Relaxed structures: LiAl

Biaxial strain was applied to LiAl in the (001) plane. Positive strain is tensile. The atoms and the rest of the lattice relaxed, so that the only stress is the imposed one.

LiAl (Fd-3m), -2% biaxial strain in the (001) plane, relaxed in PBEsol (our DFT code):
{"group": "I4_1/amd", "origin": 2, "cell": {"a": 4.379, "c": 6.452}, "sites": [["Al", "4b", 0, 0.25, 0.375], ["Li", "4a", 0, 0.25, 0.875]]}

LiAl (Fd-3m), -2% biaxial strain in the (001) plane, relaxed in PBE (VASP):
{"group": "I4_1/amd", "origin": 2, "cell": {"a": 4.408, "c": 6.497}, "sites": [["Al", "4b", 0, 0.25, 0.375], ["Li", "4a", 0, 0.25, 0.875]]}

LiAl (Fd-3m), -2% biaxial strain in the (001) plane, relaxed in r2SCAN (our DFT code):
{"group": "I4_1/amd", "origin": 2, "cell": {"a": 4.395, "c": 6.458}, "sites": [["Al", "4b", 0, 0.25, 0.375], ["Li", "4a", 0, 0.25, 0.875]]}

LiAl (Fd-3m), -1% biaxial strain in the (001) plane, relaxed in PBEsol (our DFT code):
{"group": "I4_1/amd", "origin": 2, "cell": {"a": 4.424, "c": 6.394}, "sites": [["Al", "4b", 0, 0.25, 0.375], ["Li", "4a", 0, 0.25, 0.875]]}

LiAl (Fd-3m), -1% biaxial strain in the (001) plane, relaxed in PBE (VASP):
{"group": "I4_1/amd", "origin": 2, "cell": {"a": 4.453, "c": 6.438}, "sites": [["Al", "4b", 0, 0.25, 0.375], ["Li", "4a", 0, 0.25, 0.875]]}

LiAl (Fd-3m), -1% biaxial strain in the (001) plane, relaxed in r2SCAN (our DFT code):
{"group": "I4_1/amd", "origin": 2, "cell": {"a": 4.44, "c": 6.404}, "sites": [["Al", "4b", 0, 0.25, 0.375], ["Li", "4a", 0, 0.25, 0.875]]}

LiAl (Fd-3m), +1% biaxial strain in the (001) plane, relaxed in PBEsol (our DFT code):
{"group": "I4_1/amd", "origin": 2, "cell": {"a": 4.513, "c": 6.243}, "sites": [["Al", "4b", 0, 0.25, 0.375], ["Li", "4a", 0, 0.25, 0.875]]}

LiAl (Fd-3m), +1% biaxial strain in the (001) plane, relaxed in PBE (VASP):
{"group": "I4_1/amd", "origin": 2, "cell": {"a": 4.543, "c": 6.281}, "sites": [["Al", "4b", 0, 0.25, 0.375], ["Li", "4a", 0, 0.25, 0.875]]}

LiAl (Fd-3m), +1% biaxial strain in the (001) plane, relaxed in r2SCAN (our DFT code):
{"group": "I4_1/amd", "origin": 2, "cell": {"a": 4.53, "c": 6.279}, "sites": [["Al", "4b", 0, 0.25, 0.375], ["Li", "4a", 0, 0.25, 0.875]]}

LiAl (Fd-3m), +2% biaxial strain in the (001) plane, relaxed in PBEsol (our DFT code):
{"group": "I4_1/amd", "origin": 2, "cell": {"a": 4.558, "c": 6.175}, "sites": [["Al", "4b", 0, 0.25, 0.375], ["Li", "4a", 0, 0.25, 0.875]]}

LiAl (Fd-3m), +2% biaxial strain in the (001) plane, relaxed in PBE (VASP):
{"group": "I4_1/amd", "origin": 2, "cell": {"a": 4.588, "c": 6.212}, "sites": [["Al", "4b", 0, 0.25, 0.375], ["Li", "4a", 0, 0.25, 0.875]]}

LiAl (Fd-3m), +2% biaxial strain in the (001) plane, relaxed in r2SCAN (our DFT code):
{"group": "I4_1/amd", "origin": 2, "cell": {"a": 4.574, "c": 6.221}, "sites": [["Al", "4b", 0, 0.25, 0.375], ["Li", "4a", 0, 0.25, 0.875]]}

LiAl (Fd-3m), +2% biaxial strain in the (001) plane, other dimensions held, relaxed in PBEsol (our DFT code):
{"group": "I4_1/amd", "origin": 2, "cell": {"a": 4.558, "c": 6.32}, "sites": [["Al", "4b", 0, 0.25, 0.375], ["Li", "4a", 0, 0.25, 0.875]]}

LiAl (Fd-3m), +2% biaxial strain in the (001) plane, other dimensions held, relaxed in PBE (VASP):
{"group": "I4_1/amd", "origin": 2, "cell": {"a": 4.588, "c": 6.361}, "sites": [["Al", "4b", 0, 0.25, 0.375], ["Li", "4a", 0, 0.25, 0.875]]}

LiAl (Fd-3m), +2% biaxial strain in the (001) plane, other dimensions held, relaxed in r2SCAN (our DFT code):
{"group": "I4_1/amd", "origin": 2, "cell": {"a": 4.574, "c": 6.342}, "sites": [["Al", "4b", 0, 0.25, 0.375], ["Li", "4a", 0, 0.25, 0.875]]}
